SrZrGaSb (Amm2)

The starting structure is that of GdGe (Cmcm), with Gd replaced by equal parts of Sr and Zr and Ge replaced by equal parts of Ga and Sb in one ordered arrangement.

The geometry is from PBE (VASP, 450 eV cutoff) under symmetry constraints. Single-point runs followed with r2SCAN+rVV10 (VASP). Values from the machine-learned potential SevenNet-0 follow a separate relaxation.

Computing times, on virtual CPUs of a shared server
Method | k-points | One run
PBE (VASP) | 9×10×10 | 3.4 min on 1 CPU
r2SCAN+rVV10 (VASP) | 9×10×10 | 11 min on 2 CPUs
SevenNet-0 | n/a | under 1 s on 1 CPU
One run is the wall time to compute the 4-atom cell from scratch, at fixed geometry with those k-points, plus any analysis of its bands, orbitals and charges, which differs between methods.

The density of states is a broadened average over interpolated bands, and can be 20% or more from the value at the Fermi level itself. The Fermi velocity is from interpolated bands, which at times puts it 10 to 20% too low.

Orthorhombic, Amm2 (No. 38), with a = 4.041 Å, b = 4.218 Å, c = 12.948 Å
Ga 2b (1/2, 0, 0.3951)
Sr 2b (1/2, 0, 0.1624)
Zr 2a (0, 0, 0.8904)
Sb 2a (0, 0, 0.5520)

Property | PBE | SevenNet-0 | r2SCAN+rVV10
Formation energy (eV/atom) | −0.436 | −0.496 | n/a
Volume per atom (Å³) | 27.58 | 28.03 | n/a
Bulk modulus (GPa) | n/a | 57 | n/a
Density of states at E_F (states/eV per atom) | 0.65 | n/a | 0.59
Mean Fermi velocity (10⁵ m/s) | 3.4 | n/a | 3.6

It has no band gap in PBE, and the states at the Fermi level are mainly Zr d.

At 0 K, SevenNet-0 finds no imaginary vibration in a supercell of 64 atoms.